Relaxed structures: InGaScAlO6

Biaxial strain was applied to InGaScAlO6 in the (001) plane. Positive strain is tensile. Indices refer to the conventional cell of the ordered crystal (Cm). The atoms and the rest of the lattice relaxed, so that the only stress is the imposed one.

InGaScAlO6 (Cm), relaxed in BLYP (SIESTA):
{"group": "Cm", "cell": {"a": 13.201, "b": 3.231, "c": 6.053, "beta": 101.88}, "sites": [["Al", "2a", 0.0928, 0, 0.7921], ["Ga", "2a", 0.4119, 0.5, 0.2088], ["In", "2a", 0.3485, 0, 0.686], ["O", "2a", 0.0229, 0.5, 0.7539], ["O", "2a", 0.152, 0, 0.0898], ["O", "2a", 0.1674, 0, 0.5689], ["O", "2a", 0.325, 0.5, 0.4239], ["O", "2a", 0.3384, 0.5, 0.9119], ["O", "2a", 0.489, 0, 0.2576], ["Sc", "2a", 0.1521, 0.5, 0.3072]]}

InGaScAlO6 (Cm), -1.2% biaxial strain in the (001) plane, relaxed in PBEsol (VASP):
{"group": "Cm", "cell": {"a": 12.694, "b": 3.131, "c": 5.974, "beta": 101.75}, "sites": [["Al", "2a", 0.0937, 0, 0.7935], ["Ga", "2a", 0.4104, 0.5, 0.2059], ["In", "2a", 0.3474, 0, 0.6867], ["O", "2a", 0.0213, 0.5, 0.7548], ["O", "2a", 0.1554, 0, 0.0889], ["O", "2a", 0.1676, 0, 0.5676], ["O", "2a", 0.327, 0.5, 0.4271], ["O", "2a", 0.335, 0.5, 0.9126], ["O", "2a", 0.4885, 0, 0.2556], ["Sc", "2a", 0.1538, 0.5, 0.3074]]}

InGaScAlO6 (Cm), -1.2% biaxial strain in the (001) plane, relaxed in BLYP (SIESTA):
{"group": "Cm", "cell": {"a": 13.042, "b": 3.193, "c": 6.092, "beta": 101.73}, "sites": [["Al", "2a", 0.0942, 0, 0.7937], ["Ga", "2a", 0.4105, 0.5, 0.2063], ["In", "2a", 0.3484, 0, 0.6862], ["O", "2a", 0.0229, 0.5, 0.7552], ["O", "2a", 0.1535, 0, 0.0894], ["O", "2a", 0.1674, 0, 0.5683], ["O", "2a", 0.3254, 0.5, 0.4247], ["O", "2a", 0.336, 0.5, 0.9122], ["O", "2a", 0.4889, 0, 0.2567], ["Sc", "2a", 0.1528, 0.5, 0.3072]]}

InGaScAlO6 (Cm), +1.2% biaxial strain in the (001) plane, relaxed in PBEsol (VASP):
{"group": "Cm", "cell": {"a": 13.003, "b": 3.207, "c": 5.886, "beta": 102.07}, "sites": [["Al", "2a", 0.0901, 0, 0.7893], ["Ga", "2a", 0.4139, 0.5, 0.2118], ["In", "2a", 0.3474, 0, 0.6863], ["O", "2a", 0.0209, 0.5, 0.7509], ["O", "2a", 0.1515, 0, 0.0894], ["O", "2a", 0.168, 0, 0.5696], ["O", "2a", 0.3259, 0.5, 0.425], ["O", "2a", 0.3407, 0.5, 0.9121], ["O", "2a", 0.4889, 0, 0.2581], ["Sc", "2a", 0.1527, 0.5, 0.3074]]}

InGaScAlO6 (Cm), +1.2% biaxial strain in the (001) plane, relaxed in BLYP (SIESTA):
{"group": "Cm", "cell": {"a": 13.359, "b": 3.27, "c": 6.019, "beta": 102.07}, "sites": [["Al", "2a", 0.0918, 0, 0.791], ["Ga", "2a", 0.413, 0.5, 0.2107], ["In", "2a", 0.3488, 0, 0.6855], ["O", "2a", 0.0232, 0.5, 0.7528], ["O", "2a", 0.1504, 0, 0.0909], ["O", "2a", 0.1673, 0, 0.5695], ["O", "2a", 0.3247, 0.5, 0.4231], ["O", "2a", 0.3406, 0.5, 0.911], ["O", "2a", 0.4888, 0, 0.258], ["Sc", "2a", 0.1513, 0.5, 0.3075]]}

InGaScAlO6 (Cm), +2.4% biaxial strain in the (001) plane, relaxed in PBEsol (VASP):
{"group": "Cm", "cell": {"a": 13.157, "b": 3.245, "c": 5.852, "beta": 102.33}, "sites": [["Al", "2a", 0.4108, 0.5, 0.2114], ["Ga", "2a", 0.0851, 0, 0.7867], ["In", "2a", 0.1521, 0.5, 0.3149], ["O", "2a", 0.0114, 0.5, 0.7415], ["O", "2a", 0.1568, 0, 0.0897], ["O", "2a", 0.1745, 0, 0.5767], ["O", "2a", 0.3319, 0.5, 0.4288], ["O", "2a", 0.3504, 0.5, 0.9087], ["O", "2a", 0.4787, 0, 0.2502], ["Sc", "2a", 0.3483, 0, 0.6914]]}

InGaScAlO6 (Cm), +2.4% biaxial strain in the (001) plane, relaxed in BLYP (SIESTA):
{"group": "Cm", "cell": {"a": 13.517, "b": 3.309, "c": 5.989, "beta": 102.32}, "sites": [["Al", "2a", 0.0912, 0, 0.7905], ["Ga", "2a", 0.4137, 0.5, 0.212], ["In", "2a", 0.3495, 0, 0.6846], ["O", "2a", 0.0238, 0.5, 0.7524], ["O", "2a", 0.149, 0, 0.0926], ["O", "2a", 0.167, 0, 0.5703], ["O", "2a", 0.3246, 0.5, 0.4221], ["O", "2a", 0.3428, 0.5, 0.9093], ["O", "2a", 0.4883, 0, 0.2579], ["Sc", "2a", 0.1501, 0.5, 0.3084]]}

InGaScAlO6 (Cm), +2.4% biaxial strain in the (001) plane, other dimensions held, relaxed in PBEsol (VASP):
{"group": "Cm", "cell": {"a": 13.157, "b": 3.245, "c": 5.933, "beta": 102.14}, "sites": [["Al", "2a", 0.4099, 0.5, 0.2092], ["Ga", "2a", 0.0863, 0, 0.7892], ["In", "2a", 0.1516, 0.5, 0.3165], ["O", "2a", 0.0123, 0.5, 0.7413], ["O", "2a", 0.1552, 0, 0.0911], ["O", "2a", 0.1746, 0, 0.5773], ["O", "2a", 0.3318, 0.5, 0.428], ["O", "2a", 0.3515, 0.5, 0.9077], ["O", "2a", 0.4778, 0, 0.2496], ["Sc", "2a", 0.3491, 0, 0.6902]]}

InGaScAlO6 (Cm), +2.4% biaxial strain in the (001) plane, other dimensions held, relaxed in BLYP (SIESTA):
{"group": "Cm", "cell": {"a": 13.517, "b": 3.309, "c": 6.059, "beta": 102.16}, "sites": [["Al", "2a", 0.0918, 0, 0.7921], ["Ga", "2a", 0.4128, 0.5, 0.2102], ["In", "2a", 0.3498, 0, 0.6836], ["O", "2a", 0.0245, 0.5, 0.7529], ["O", "2a", 0.1483, 0, 0.0932], ["O", "2a", 0.1671, 0, 0.5708], ["O", "2a", 0.3246, 0.5, 0.4218], ["O", "2a", 0.344, 0.5, 0.9083], ["O", "2a", 0.4877, 0, 0.2581], ["Sc", "2a", 0.1495, 0.5, 0.3089]]}
